Relaxed structures: Ga3Al3P5As

One point defect at a time was put into Ga3Al3P5As: Ga-on-Al antisite (next to 4 P); P vacancy (site 2 of 3). The perfect cell has 24 atoms. Its lattice was held, and the atoms relaxed.

Ga3Al3P5As (P2), relaxed in WC (SIESTA):
{"group": "P2", "cell": {"a": 5.522, "b": 5.512, "c": 8.729, "beta": 108.44}, "sites": [["Al", "1a", 0, 0.5027, 0], ["Al", "2e", 0.3409, 0.4942, 0.671], ["As", "1b", 0, 0.7482, 0.5], ["Ga", "1c", 0.5, 0.9968, 0], ["Ga", "2e", 0.1691, 0.0059, 0.3297], ["P", "1d", 0.5, 0.2511, 0.5], ["P", "2e", 0.1685, 0.2508, 0.8364], ["P", "2e", 0.3323, 0.7497, 0.1658]]}

A neutral Ga-on-Al antisite (next to 4 P) in Ga3Al3P5As (P2), 24-atom cell, relaxed in r2SCAN (our DFT code):
24
Lattice="5.5009 -5.4991 -0.0005 5.5009 5.4991 -0.0005 -2.7512 0 8.2511" pbc="T T T"
Al 5.501 -2.737 0
Ga 2.751 -0.015 0
Ga 8.25 -0.015 -0.001
Ga 5.501 2.765 0
P 4.124 -4.123 1.352
P 1.374 -1.375 1.367
P 6.874 -1.373 1.366
P 4.127 1.377 1.352
Al 2.722 -2.781 2.719
Ga 0.023 0.027 2.719
Ga 5.525 0.032 2.719
Al 2.724 2.722 2.716
As 4.125 -1.378 4.125
P 1.376 1.376 4.122
P 6.875 1.376 4.128
As 4.125 4.119 4.125
Al 5.529 -2.781 5.531
Ga 2.726 0.032 5.531
Ga 8.228 0.027 5.531
Al 5.527 2.722 5.534
P 4.127 -4.123 6.898
P 1.377 -1.373 6.884
P 6.877 -1.375 6.883
P 4.124 1.377 6.898

A neutral Ga-on-Al antisite (next to 4 P) in Ga3Al3P5As (P2), 24-atom cell, relaxed in PBEsol (our DFT code):
24
Lattice="5.4914 -5.4876 -0.0005 5.4914 5.4876 -0.0005 -2.7465 0 8.2363" pbc="T T T"
Al 5.491 -2.73 -0.001
Ga 2.747 -0.016 0.001
Ga 5.491 2.76 -0.001
P 4.116 -4.117 1.348
P 4.121 1.373 1.346
P 1.37 -1.371 1.364
P 6.862 -1.367 1.364
Al 2.716 -2.777 2.713
Ga 0.023 0.028 2.712
Ga 5.516 0.034 2.713
Al 2.718 2.714 2.709
As 4.118 -1.373 4.118
P 1.374 1.37 4.114
P 6.863 1.37 4.122
As 4.118 4.112 4.118
Al 5.521 -2.777 5.523
Ga 2.72 0.034 5.522
Ga 8.213 0.028 5.523
Al 5.518 2.714 5.527
P 4.12 -4.117 6.888
P 1.375 -1.367 6.871
P 6.866 -1.371 6.871
P 4.115 1.373 6.889
Ga 5.489 -0.016 8.234

A neutral Ga-on-Al antisite (next to 4 P) in Ga3Al3P5As (P2), 24-atom cell, relaxed in WC (SIESTA):
24
Lattice="5.5217 -5.5119 0.0001 5.5217 5.5119 0.0001 -2.7608 0 8.2811" pbc="T T T"
Al 5.522 -2.741 0
Ga 2.762 -0.017 0.001
Ga 8.281 -0.017 0
Ga 5.522 2.774 0
P 4.139 -4.13 1.354
P 1.381 -1.38 1.375
P 6.899 -1.38 1.372
P 4.141 1.382 1.357
Al 2.732 -2.791 2.728
Ga 0.023 0.03 2.727
Ga 5.547 0.034 2.729
Al 2.732 2.726 2.724
As 4.141 -1.384 4.141
P 1.381 1.382 4.137
P 6.902 1.382 4.144
As 4.141 4.125 4.141
Al 5.551 -2.791 5.554
Ga 2.735 0.034 5.552
Ga 8.26 0.03 5.554
Al 5.551 2.726 5.557
P 4.143 -4.13 6.927
P 1.383 -1.38 6.909
P 6.902 -1.38 6.906
P 4.142 1.382 6.924

A neutral P vacancy (site 2 of 3) in Ga3Al3P5As (P2), 24-atom cell, relaxed in r2SCAN (our DFT code):
23
Lattice="5.5009 -5.4991 -0.0005 5.5009 5.4991 -0.0005 -2.7512 0 8.2511" pbc="T T T"
Ga 8.276 -0.057 0
Ga 2.724 0.177 0.129
Al 5.545 2.663 0.119
P 6.863 -1.38 1.343
P 4.122 -4.132 1.353
P 1.385 -1.377 1.405
Ga 5.534 0.252 2.569
Al 2.695 2.603 2.583
Ga -0.01 -0.008 2.73
Al 2.764 -2.763 2.761
As 4.191 -1.271 4.054
P 1.374 1.342 4.094
As 4.095 4.005 4.06
P 6.909 1.391 4.178
Al 5.532 -2.756 5.485
Ga 8.226 -0.068 5.529
Ga 2.724 0.009 5.528
Al 5.528 2.743 5.583
P 4.093 -4.107 6.847
P 4.126 1.339 6.927
P 6.906 -1.481 6.951
P 1.321 -1.277 6.953
Al 2.715 -2.72 8.22

A neutral P vacancy (site 2 of 3) in Ga3Al3P5As (P2), 24-atom cell, relaxed in PBEsol (our DFT code):
23
Lattice="5.4914 -5.4876 -0.0005 5.4914 5.4876 -0.0005 -2.7465 0 8.2363" pbc="T T T"
Ga 2.704 0.197 0.135
Al 5.507 2.618 0.17
P 4.114 -4.126 1.349
P 6.853 -1.377 1.349
P 1.38 -1.37 1.404
Al 2.726 2.54 2.513
Ga 5.539 0.277 2.558
Ga -0.013 -0.009 2.731
Al 2.765 -2.752 2.759
As 4.193 -1.244 4.038
As 4.077 3.975 4.033
P 1.382 1.344 4.072
P 6.903 1.396 4.188
Al 5.534 -2.742 5.463
Ga 8.211 -0.092 5.519
Ga 2.717 0.019 5.519
Al 5.511 2.749 5.587
P 4.079 -4.09 6.819
P 4.111 1.338 6.927
P 6.9 -1.493 6.954
P 1.31 -1.248 6.951
Al 2.704 -2.704 8.204
Ga 5.513 -0.062 8.233

A neutral P vacancy (site 2 of 3) in Ga3Al3P5As (P2), 24-atom cell, relaxed in WC (SIESTA):
23
Lattice="5.5217 -5.5119 0.0001 5.5217 5.5119 0.0001 -2.7608 0 8.2811" pbc="T T T"
Ga 2.715 0.219 0.146
Al 5.536 2.604 0.19
P 4.137 -4.14 1.355
P 1.389 -1.383 1.411
P 6.889 -1.388 1.357
Al 2.736 2.537 2.518
Ga 5.573 0.306 2.555
Ga -0.014 -0.012 2.747
Al 2.787 -2.759 2.775
As 4.225 -1.24 4.053
P 1.385 1.353 4.097
As 4.099 3.977 4.051
P 6.951 1.412 4.218
Al 5.563 -2.749 5.491
Ga 2.732 0.019 5.548
Ga 8.256 -0.108 5.551
Al 5.544 2.763 5.622
P 4.094 -4.098 6.849
P 6.943 -1.519 7.002
P 1.312 -1.25 6.993
P 4.138 1.346 6.964
Al 2.715 -2.712 8.248
Ga 5.546 -0.067 8.276
